Relaxed structures: Cu3Ni3Sn2

Biaxial strain was applied to Cu3Ni3Sn2 in the (100) plane. Positive strain is tensile. The atoms and the rest of the lattice relaxed, so that the only stress is the imposed one.

Cu3Ni3Sn2 (Fmmm), relaxed in HISS+SOC (doubtful: it relaxed to a cell whose proportions differ from the given one's by over 8%):
{"group": "Fmmm", "cell": {"a": 6.959, "b": 7.616, "c": 7.966}, "sites": [["Cu", "4b", 0, 0, 0.5], ["Cu", "8e", 0.25, 0.25, 0], ["Ni", "4a", 0, 0, 0], ["Ni", "8c", 0, 0.25, 0.25], ["Sn", "8d", 0.25, 0, 0.25]]}

Cu3Ni3Sn2 (Fmmm), -3% biaxial strain in the (100) plane, relaxed in r2SCAN:
{"group": "Fmmm", "cell": {"a": 7.268, "b": 7.477, "c": 7.584}, "sites": [["Cu", "4a", 0, 0, 0], ["Cu", "8d", 0.25, 0, 0.25], ["Ni", "4b", 0, 0, 0.5], ["Ni", "8e", 0.25, 0.25, 0], ["Sn", "8c", 0, 0.25, 0.25]]}

Cu3Ni3Sn2 (Fmmm), -3% biaxial strain in the (100) plane, relaxed in PBEsol:
{"group": "Fmmm", "cell": {"a": 7.243, "b": 7.437, "c": 7.563}, "sites": [["Cu", "4b", 0, 0, 0.5], ["Cu", "8d", 0.25, 0, 0.25], ["Ni", "4a", 0, 0, 0], ["Ni", "8e", 0.25, 0.25, 0], ["Sn", "8c", 0, 0.25, 0.25]]}

Cu3Ni3Sn2 (Fmmm), -3% biaxial strain in the (100) plane, relaxed in HSE06:
{"group": "Fmmm", "cell": {"a": 7.249, "b": 7.563, "c": 7.58}, "sites": [["Cu", "4a", 0, 0, 0], ["Cu", "8d", 0.25, 0, 0.25], ["Ni", "4b", 0, 0, 0.5], ["Ni", "8e", 0.25, 0.25, 0], ["Sn", "8c", 0, 0.25, 0.25]]}

Cu3Ni3Sn2 (Fmmm), -3% biaxial strain in the (100) plane, relaxed in HISS+SOC:
{"group": "Fmmm", "cell": {"a": 7.326, "b": 7.387, "c": 7.727}, "sites": [["Cu", "4b", 0, 0, 0.5], ["Cu", "8e", 0.25, 0.25, 0], ["Ni", "4a", 0, 0, 0], ["Ni", "8c", 0, 0.25, 0.25], ["Sn", "8d", 0.25, 0, 0.25]]}

Cu3Ni3Sn2 (Fmmm), -1.5% biaxial strain in the (100) plane, relaxed in r2SCAN:
{"group": "Fmmm", "cell": {"a": 7.38, "b": 7.449, "c": 7.593}, "sites": [["Cu", "4a", 0, 0, 0], ["Cu", "8e", 0.25, 0.25, 0], ["Ni", "4b", 0, 0, 0.5], ["Ni", "8d", 0.25, 0, 0.25], ["Sn", "8c", 0, 0.25, 0.25]]}

Cu3Ni3Sn2 (Fmmm), -1.5% biaxial strain in the (100) plane, relaxed in PBEsol:
{"group": "Fmmm", "cell": {"a": 7.355, "b": 7.429, "c": 7.552}, "sites": [["Cu", "4a", 0, 0, 0], ["Cu", "8e", 0.25, 0.25, 0], ["Ni", "4b", 0, 0, 0.5], ["Ni", "8d", 0.25, 0, 0.25], ["Sn", "8c", 0, 0.25, 0.25]]}

Cu3Ni3Sn2 (Fmmm), -1.5% biaxial strain in the (100) plane, relaxed in HSE06:
{"group": "Fmmm", "cell": {"a": 7.361, "b": 7.456, "c": 7.68}, "sites": [["Cu", "4b", 0, 0, 0.5], ["Cu", "8e", 0.25, 0.25, 0], ["Ni", "4a", 0, 0, 0], ["Ni", "8d", 0.25, 0, 0.25], ["Sn", "8c", 0, 0.25, 0.25]]}

Cu3Ni3Sn2 (Fmmm), -1.5% biaxial strain in the (100) plane, relaxed in HISS+SOC:
{"group": "Fmmm", "cell": {"a": 7.135, "b": 7.502, "c": 7.847}, "sites": [["Cu", "4b", 0, 0, 0.5], ["Cu", "8e", 0.25, 0.25, 0], ["Ni", "4a", 0, 0, 0], ["Ni", "8c", 0, 0.25, 0.25], ["Sn", "8d", 0.25, 0, 0.25]]}

Cu3Ni3Sn2 (Fmmm), +1.5% biaxial strain in the (100) plane, relaxed in r2SCAN:
{"group": "Fmmm", "cell": {"a": 7.15, "b": 7.605, "c": 7.824}, "sites": [["Cu", "4b", 0, 0, 0.5], ["Cu", "8e", 0.25, 0.25, 0], ["Ni", "4a", 0, 0, 0], ["Ni", "8c", 0, 0.25, 0.25], ["Sn", "8d", 0.25, 0, 0.25]]}

Cu3Ni3Sn2 (Fmmm), +1.5% biaxial strain in the (100) plane, relaxed in PBEsol:
{"group": "Fmmm", "cell": {"a": 7.134, "b": 7.579, "c": 7.782}, "sites": [["Cu", "4b", 0, 0, 0.5], ["Cu", "8e", 0.25, 0.25, 0], ["Ni", "4a", 0, 0, 0], ["Ni", "8c", 0, 0.25, 0.25], ["Sn", "8d", 0.25, 0, 0.25]]}

Cu3Ni3Sn2 (Fmmm), +1.5% biaxial strain in the (100) plane, relaxed in HSE06:
{"group": "Fmmm", "cell": {"a": 7.133, "b": 7.586, "c": 7.914}, "sites": [["Cu", "4b", 0, 0, 0.5], ["Cu", "8e", 0.25, 0.25, 0], ["Ni", "4a", 0, 0, 0], ["Ni", "8c", 0, 0.25, 0.25], ["Sn", "8d", 0.25, 0, 0.25]]}

Cu3Ni3Sn2 (Fmmm), +1.5% biaxial strain in the (100) plane, relaxed in HISS+SOC (doubtful: it relaxed to a cell whose proportions differ from the given one's by over 8%):
{"group": "Fmmm", "cell": {"a": 6.789, "b": 7.73, "c": 8.086}, "sites": [["Cu", "4b", 0, 0, 0.5], ["Cu", "8e", 0.25, 0.25, 0], ["Ni", "4a", 0, 0, 0], ["Ni", "8c", 0, 0.25, 0.25], ["Sn", "8d", 0.25, 0, 0.25]]}

Cu3Ni3Sn2 (Fmmm), +3% biaxial strain in the (100) plane, relaxed in r2SCAN:
{"group": "Fmmm", "cell": {"a": 6.987, "b": 7.718, "c": 7.94}, "sites": [["Cu", "4b", 0, 0, 0.5], ["Cu", "8e", 0.25, 0.25, 0], ["Ni", "4a", 0, 0, 0], ["Ni", "8c", 0, 0.25, 0.25], ["Sn", "8d", 0.25, 0, 0.25]]}

Cu3Ni3Sn2 (Fmmm), +3% biaxial strain in the (100) plane, relaxed in PBEsol:
{"group": "Fmmm", "cell": {"a": 6.968, "b": 7.691, "c": 7.897}, "sites": [["Cu", "4b", 0, 0, 0.5], ["Cu", "8e", 0.25, 0.25, 0], ["Ni", "4a", 0, 0, 0], ["Ni", "8c", 0, 0.25, 0.25], ["Sn", "8d", 0.25, 0, 0.25]]}

Cu3Ni3Sn2 (Fmmm), +3% biaxial strain in the (100) plane, relaxed in HSE06:
{"group": "Fmmm", "cell": {"a": 6.962, "b": 7.698, "c": 8.031}, "sites": [["Cu", "4b", 0, 0, 0.5], ["Cu", "8e", 0.25, 0.25, 0], ["Ni", "4a", 0, 0, 0], ["Ni", "8c", 0, 0.25, 0.25], ["Sn", "8d", 0.25, 0, 0.25]]}

Cu3Ni3Sn2 (Fmmm), +3% biaxial strain in the (100) plane, relaxed in HISS+SOC (doubtful: it relaxed to a cell whose proportions differ from the given one's by over 8%):
{"group": "Fmmm", "cell": {"a": 6.641, "b": 7.844, "c": 8.205}, "sites": [["Cu", "4b", 0, 0, 0.5], ["Cu", "8e", 0.25, 0.25, 0], ["Ni", "4a", 0, 0, 0], ["Ni", "8c", 0, 0.25, 0.25], ["Sn", "8d", 0.25, 0, 0.25]]}

Cu3Ni3Sn2 (Fmmm), +3% biaxial strain in the (100) plane, other dimensions held, relaxed in r2SCAN:
{"group": "Fmmm", "cell": {"a": 7.309, "b": 7.718, "c": 7.94}, "sites": [["Cu", "4b", 0, 0, 0.5], ["Cu", "8e", 0.25, 0.25, 0], ["Ni", "4a", 0, 0, 0], ["Ni", "8c", 0, 0.25, 0.25], ["Sn", "8d", 0.25, 0, 0.25]]}

Cu3Ni3Sn2 (Fmmm), +3% biaxial strain in the (100) plane, other dimensions held, relaxed in PBEsol:
{"group": "Fmmm", "cell": {"a": 7.287, "b": 7.691, "c": 7.897}, "sites": [["Cu", "4b", 0, 0, 0.5], ["Cu", "8e", 0.25, 0.25, 0], ["Ni", "4a", 0, 0, 0], ["Ni", "8c", 0, 0.25, 0.25], ["Sn", "8d", 0.25, 0, 0.25]]}

Cu3Ni3Sn2 (Fmmm), +3% biaxial strain in the (100) plane, other dimensions held, relaxed in HSE06:
{"group": "Fmmm", "cell": {"a": 7.331, "b": 7.698, "c": 8.031}, "sites": [["Cu", "4b", 0, 0, 0.5], ["Cu", "8e", 0.25, 0.25, 0], ["Ni", "4a", 0, 0, 0], ["Ni", "8c", 0, 0.25, 0.25], ["Sn", "8d", 0.25, 0, 0.25]]}

Cu3Ni3Sn2 (Fmmm), +3% biaxial strain in the (100) plane, other dimensions held, relaxed in HISS+SOC (doubtful: it relaxed to a cell whose proportions differ from the given one's by over 8%):
{"group": "Fmmm", "cell": {"a": 6.959, "b": 7.844, "c": 8.205}, "sites": [["Cu", "4b", 0, 0, 0.5], ["Cu", "8e", 0.25, 0.25, 0], ["Ni", "4a", 0, 0, 0], ["Ni", "8c", 0, 0.25, 0.25], ["Sn", "8d", 0.25, 0, 0.25]]}
